In3GaS6 (P1)

In3GaS6 was built from Ga2S3 (Cc) by replacing 75% of the Ga by In in an ordered pattern.

r2SCAN: meta-GGA DFT (VASP), gave the structure
HSE06: hybrid DFT (VASP), relaxed for itself
PBEsol: plane-wave DFT (VASP), relaxed for itself

Computing times, on virtual CPUs of a shared Intel Xeon server
Method | k-points | One run
r2SCAN (VASP) | 5×5×4 | 3 min on 4 CPUs
PBEsol (VASP) | 5×5×4 | 4.1 min on 2 CPUs
TASK (VASP) | 5×5×4 | 55 min on 1 CPU
HSE06 (VASP) | 2×2×2 | 8.5 min on 6 CPUs
HSE03 (VASP) | 3×3×2 | 4.2 min on 12 CPUs
One run is the wall time to compute the 10-atom cell from scratch, at fixed geometry with those k-points, plus any analysis of its bands, orbitals and charges, which differs between methods. Semilocal runs correct the energies, forces and stresses of HSE06 (VASP) for a coarse k-mesh, and a single run's time leaves them out.

The formation energy's elemental references include the S8 molecule. Optical values are for the mean permittivity over polarisations, from direct transitions, broadened by 0.1 eV or more, and lack excitons, local fields and phonons. They have a k-mesh of their own (8×8×6), which can leave them a few per cent off. The onset of absorption is not the band gap. In tests on known crystals, it was typically 23% too low in PBEsol and 8% too low in r2SCAN. The HSE06 k-mesh is coarse, which can put its gap about 0.1 eV off.

The crystal is triclinic (P1). Its primitive cell in JSON:
{"lattice_angstrom": [[5.8907, -3.3972, 0.0365], [5.9275, 3.4608, -0.0237], [-3.8597, -0.0769, 6.3406]], "species": ["S", "S", "S", "S", "S", "S", "Ga", "In", "In", "In"], "fractional": [[0.6272, 0.422, 0.1029], [0.4376, 0.5957, 0.5912], [0.1373, 0.3022, 0.659], [0.2663, 0.1124, 0.1323], [0.941, 0.7924, 0.1044], [0.7708, 0.9659, 0.627], [0.9242, 0.0675, 0.9924], [0.0766, 0.9388, 0.5012], [0.771, 0.5584, 0.4964], [0.5522, 0.7489, 0.9837]]}

Property | Method and value
Band gap (eV) | r2SCAN gives 1.65, HSE06 gives 2.34, PBEsol gives 1.12
Formation energy (eV/atom) | r2SCAN gives −0.746, HSE06 gives −0.669, PBEsol gives −0.570
Volume per atom (Å³) | r2SCAN gives 25.71, HSE06 gives 26.07, PBEsol gives 24.79
Onset of strong absorption (10 per μm), in eV | r2SCAN gives 3.28, PBEsol gives 2.77

In r2SCAN the gap is direct; the valence edge is mainly S p; the conduction edge is mainly In s, S s and S p.

At 0 K, the machine-learned potential PET-OMat-S+D3(BJ) finds no imaginary vibration in a supercell of 80 atoms.